Relaxed structures: TaFePd14

In TaFePd14, one Pd atom in 28 (site 4 of 5) was replaced by In or Pt. All runs used one cell of 32 atoms, in which the atoms and the lattice relaxed.

TaFePd14 (P4/mmm), spin-polarized, relaxed in r2SCAN:
{"group": "P4/mmm", "cell": {"a": 5.561, "c": 7.711}, "sites": [["Fe", "1c", 0.5, 0.5, 0], ["Pd", "1b", 0, 0, 0.5], ["Pd", "1d", 0.5, 0.5, 0.5], ["Pd", "2e", 0, 0.5, 0.5], ["Pd", "2f", 0, 0.5, 0], ["Pd", "8r", 0.2497, 0.2497, 0.2416], ["Ta", "1a", 0, 0, 0]]}

TaFePd14 (P4/mmm), spin-polarized, relaxed in HSE06:
{"group": "P4/mmm", "cell": {"a": 5.581, "c": 7.673}, "sites": [["Fe", "1c", 0.5, 0.5, 0], ["Pd", "1b", 0, 0, 0.5], ["Pd", "1d", 0.5, 0.5, 0.5], ["Pd", "2e", 0, 0.5, 0.5], ["Pd", "2f", 0, 0.5, 0], ["Pd", "8r", 0.2491, 0.2491, 0.2404], ["Ta", "1a", 0, 0, 0]]}

TaFePd14 (P4/mmm), spin-polarized, relaxed in HSE03:
{"group": "P4/mmm", "cell": {"a": 5.585, "c": 7.675}, "sites": [["Fe", "1c", 0.5, 0.5, 0], ["Pd", "1b", 0, 0, 0.5], ["Pd", "1d", 0.5, 0.5, 0.5], ["Pd", "2e", 0, 0.5, 0.5], ["Pd", "2f", 0, 0.5, 0], ["Pd", "8r", 0.2491, 0.2491, 0.2405], ["Ta", "1a", 0, 0, 0]]}

In substituting for Pd (site 4 of 5) in TaFePd14 (P4/mmm), 1 in 28, spin-polarized, relaxed in r2SCAN:
{"group": "Fmmm", "cell": {"a": 11.198, "b": 11.273, "c": 15.285}, "sites": [["Fe", "8g", 0.2397, 0, 0.5], ["In", "4a", 0, 0, 0], ["Pd", "4b", 0, 0, 0.5], ["Pd", "8c", 0, 0.25, 0.25], ["Pd", "8d", 0.25, 0, 0.25], ["Pd", "8e", 0.25, 0.25, 0], ["Pd", "8f", 0.25, 0.25, 0.25], ["Pd", "8i", 0, 0, 0.2482], ["Pd", "32p", 0.1249, 0.1254, 0.1191], ["Pd", "32p", 0.125, 0.1252, 0.3781], ["Ta", "8h", 0, 0.2367, 0.5]]}

In substituting for Pd (site 4 of 5) in TaFePd14 (P4/mmm), 1 in 28, spin-polarized, relaxed in PBEsol:
{"group": "Fmmm", "cell": {"a": 11.08, "b": 11.15, "c": 15.234}, "sites": [["Fe", "8g", 0.2404, 0, 0.5], ["In", "4a", 0, 0, 0], ["Pd", "4b", 0, 0, 0.5], ["Pd", "8c", 0, 0.25, 0.25], ["Pd", "8d", 0.25, 0, 0.25], ["Pd", "8e", 0.25, 0.25, 0], ["Pd", "8f", 0.25, 0.25, 0.25], ["Pd", "8i", 0, 0, 0.2485], ["Pd", "32p", 0.1253, 0.1249, 0.3776], ["Pd", "32p", 0.1253, 0.1254, 0.1201], ["Ta", "8h", 0, 0.2375, 0.5]]}

In substituting for Pd (site 4 of 5) in TaFePd14 (P4/mmm), 1 in 28, spin-polarized, relaxed in HSE06:
{"group": "Fmmm", "cell": {"a": 11.244, "b": 11.32, "c": 15.212}, "sites": [["Fe", "8g", 0.2388, 0, 0.5], ["In", "4a", 0, 0, 0], ["Pd", "4b", 0, 0, 0.5], ["Pd", "8c", 0, 0.25, 0.25], ["Pd", "8d", 0.25, 0, 0.25], ["Pd", "8e", 0.25, 0.25, 0], ["Pd", "8f", 0.25, 0.25, 0.25], ["Pd", "8i", 0, 0, 0.2479], ["Pd", "32p", 0.1244, 0.1253, 0.1181], ["Pd", "32p", 0.1246, 0.1257, 0.3785], ["Ta", "8h", 0, 0.2348, 0.5]]}

In substituting for Pd (site 4 of 5) in TaFePd14 (P4/mmm), 1 in 28, spin-polarized, relaxed in HSE03:
{"group": "Fmmm", "cell": {"a": 11.247, "b": 11.323, "c": 15.231}, "sites": [["Fe", "8g", 0.2389, 0, 0.5], ["In", "4a", 0, 0, 0], ["Pd", "4b", 0, 0, 0.5], ["Pd", "8c", 0, 0.25, 0.25], ["Pd", "8d", 0.25, 0, 0.25], ["Pd", "8e", 0.25, 0.25, 0], ["Pd", "8f", 0.25, 0.25, 0.25], ["Pd", "8i", 0, 0, 0.2479], ["Pd", "32p", 0.1245, 0.1253, 0.1182], ["Pd", "32p", 0.1246, 0.1257, 0.3785], ["Ta", "8h", 0, 0.235, 0.5]]}

Pt substituting for Pd (site 4 of 5) in TaFePd14 (P4/mmm), 1 in 28, spin-polarized, relaxed in r2SCAN:
{"group": "Fmmm", "cell": {"a": 11.119, "b": 11.123, "c": 15.434}, "sites": [["Fe", "8g", 0.2496, 0, 0], ["Pd", "4b", 0, 0, 0.5], ["Pd", "8c", 0, 0.25, 0.25], ["Pd", "8d", 0.25, 0, 0.25], ["Pd", "8e", 0.25, 0.25, 0], ["Pd", "8f", 0.25, 0.25, 0.25], ["Pd", "8i", 0, 0, 0.2504], ["Pd", "32p", 0.1247, 0.1251, 0.3793], ["Pd", "32p", 0.125, 0.1252, 0.1212], ["Pt", "4a", 0, 0, 0], ["Ta", "8h", 0, 0.2499, 0]]}

Pt substituting for Pd (site 4 of 5) in TaFePd14 (P4/mmm), 1 in 28, spin-polarized, relaxed in PBEsol:
{"group": "Fmmm", "cell": {"a": 11.006, "b": 11.013, "c": 15.37}, "sites": [["Fe", "8g", 0.2498, 0, 0], ["Pd", "4b", 0, 0, 0.5], ["Pd", "8c", 0, 0.25, 0.25], ["Pd", "8d", 0.25, 0, 0.25], ["Pd", "8e", 0.25, 0.25, 0], ["Pd", "8f", 0.25, 0.25, 0.25], ["Pd", "8i", 0, 0, 0.2502], ["Pd", "32p", 0.125, 0.1248, 0.3786], ["Pd", "32p", 0.1253, 0.125, 0.1217], ["Pt", "4a", 0, 0, 0], ["Ta", "8h", 0, 0.2497, 0.5]]}

Pt substituting for Pd (site 4 of 5) in TaFePd14 (P4/mmm), 1 in 28, spin-polarized, relaxed in HSE06:
{"group": "Fmmm", "cell": {"a": 11.162, "b": 11.165, "c": 15.354}, "sites": [["Fe", "8g", 0.2495, 0, 0], ["Pd", "4b", 0, 0, 0.5], ["Pd", "8c", 0, 0.25, 0.25], ["Pd", "8d", 0.25, 0, 0.25], ["Pd", "8e", 0.25, 0.25, 0], ["Pd", "8f", 0.25, 0.25, 0.25], ["Pd", "8i", 0, 0, 0.25], ["Pd", "32p", 0.1243, 0.1254, 0.3798], ["Pd", "32p", 0.1247, 0.1254, 0.1204], ["Pt", "4a", 0, 0, 0], ["Ta", "8h", 0, 0.2497, 0.5]]}

Pt substituting for Pd (site 4 of 5) in TaFePd14 (P4/mmm), 1 in 28, spin-polarized, relaxed in HSE03:
{"group": "Fmmm", "cell": {"a": 11.168, "b": 11.171, "c": 15.364}, "sites": [["Fe", "8g", 0.2495, 0, 0], ["Pd", "4b", 0, 0, 0.5], ["Pd", "8c", 0, 0.25, 0.25], ["Pd", "8d", 0.25, 0, 0.25], ["Pd", "8e", 0.25, 0.25, 0], ["Pd", "8f", 0.25, 0.25, 0.25], ["Pd", "8i", 0, 0, 0.2501], ["Pd", "32p", 0.1244, 0.1254, 0.3798], ["Pd", "32p", 0.1247, 0.1254, 0.1206], ["Pt", "4a", 0, 0, 0], ["Ta", "8h", 0, 0.2499, 0.5]]}
